Relaxed structures: Ag3SF2

Films of Ag3SF2 with (010) faces were cut to different thicknesses. Each has the bulk's composition, and bare surfaces. Indices refer to the conventional cell of the ordered crystal (Immm). The in-plane lattice was held at the bulk's, and all atoms relaxed.

Ag3SF2 (Immm), relaxed in PBEsol:
{"group": "Immm", "cell": {"a": 3.397, "b": 4.9, "c": 11.257}, "sites": [["Ag", "2a", 0, 0, 0], ["Ag", "4i", 0, 0, 0.3407], ["F", "4j", 0, 0.5, 0.2961], ["S", "2d", 0, 0.5, 0]]}

The (010) surface of Ag3SF2 (Immm), 4.9 Å film, relaxed in r2SCAN:
12
Lattice="11.01 0 0 0 3.4357 0 0 0 15.45" pbc="T T F"
S 0 0 6.142
F 3.457 0 6.443
F 7.553 0 6.443
Ag 1.848 1.718 6.398
Ag 9.162 1.718 6.398
Ag 5.505 1.718 6.847
Ag 0 0 8.603
F 2.048 1.718 9.007
F 8.962 1.718 9.007
Ag 3.657 0 9.052
Ag 7.353 0 9.052
S 5.505 1.718 9.308

The (010) surface of Ag3SF2 (Immm), 4.9 Å film, relaxed in PBEsol:
12
Lattice="11.2559 0 0 0 3.3973 0 0 0 15.45" pbc="T T F"
S 0 0 6.156
F 3.4 0 6.452
F 7.856 0 6.452
Ag 1.817 1.699 6.451
Ag 9.439 1.699 6.451
Ag 5.628 1.699 6.908
Ag 0 0 8.542
Ag 3.811 0 8.999
Ag 7.445 0 8.999
F 2.228 1.699 8.998
F 9.028 1.699 8.998
S 5.628 1.699 9.294

The (010) surface of Ag3SF2 (Immm), 7.3 Å film, relaxed in r2SCAN:
18
Lattice="11.01 0 0 0 3.4357 0 0 0 17.8999" pbc="T T F"
F 3.526 0 6.265
F 7.484 0 6.265
Ag 1.867 1.718 6.431
Ag 5.505 1.718 6.437
Ag 9.143 1.718 6.431
S 0 0 6.512
Ag 0 0 8.95
Ag 3.718 0 8.95
Ag 7.292 0 8.95
F 2.261 1.718 8.95
S 5.505 1.718 8.95
F 8.749 1.718 8.95
S 0 0 11.388
Ag 1.867 1.718 11.469
Ag 5.505 1.718 11.463
Ag 9.143 1.718 11.469
F 3.526 0 11.634
F 7.484 0 11.634

The (010) surface of Ag3SF2 (Immm), 7.3 Å film, relaxed in PBEsol:
18
Lattice="11.2559 0 0 0 3.3973 0 0 0 17.8999" pbc="T T F"
F 3.508 0 6.325
F 7.748 0 6.325
Ag 1.848 1.699 6.502
Ag 5.628 1.699 6.52
Ag 9.408 1.699 6.502
S 0 0 6.566
Ag 0 0 8.95
Ag 3.863 0 8.95
Ag 7.393 0 8.95
F 2.41 1.699 8.95
S 5.628 1.699 8.95
F 8.845 1.699 8.95
S 0 0 11.334
Ag 1.848 1.699 11.398
Ag 5.628 1.699 11.38
Ag 9.408 1.699 11.398
F 3.508 0 11.575
F 7.748 0 11.575

The (010) surface of Ag3SF2 (Immm), 9.8 Å film, relaxed in r2SCAN:
24
Lattice="11.01 0 0 0 3.4357 0 0 0 20.3499" pbc="T T F"
S 0 0 6.225
F 3.576 0 6.321
F 7.434 0 6.321
Ag 1.879 1.718 6.329
Ag 9.131 1.718 6.329
Ag 5.505 1.718 6.657
Ag 0 0 8.656
F 2.244 1.718 8.81
F 8.766 1.718 8.81
Ag 3.723 0 8.972
Ag 7.287 0 8.972
S 5.505 1.718 9.233
S 0 0 11.117
Ag 1.782 1.718 11.378
Ag 9.228 1.718 11.378
F 3.261 0 11.54
F 7.749 0 11.54
Ag 5.505 1.718 11.694
Ag 0 0 13.693
Ag 3.626 0 14.021
Ag 7.384 0 14.021
F 1.929 1.718 14.028
F 9.081 1.718 14.028
S 5.505 1.718 14.125

The (010) surface of Ag3SF2 (Immm), 9.8 Å film, relaxed in PBEsol:
24
Lattice="11.2559 0 0 0 3.3973 0 0 0 20.3499" pbc="T T F"
S 0 0 6.27
F 3.556 0 6.411
F 7.7 0 6.411
Ag 1.858 1.699 6.441
Ag 9.398 1.699 6.441
Ag 5.628 1.699 6.825
Ag 0 0 8.644
F 2.402 1.699 8.859
F 8.854 1.699 8.859
Ag 3.877 0 9.002
Ag 7.379 0 9.002
S 5.628 1.699 9.305
S 0 0 11.044
Ag 1.751 1.699 11.348
Ag 9.505 1.699 11.348
F 3.226 0 11.491
F 8.03 0 11.491
Ag 5.628 1.699 11.706
Ag 0 0 13.525
Ag 3.77 0 13.909
Ag 7.486 0 13.909
F 2.072 1.699 13.938
F 9.184 1.699 13.938
S 5.628 1.699 14.079
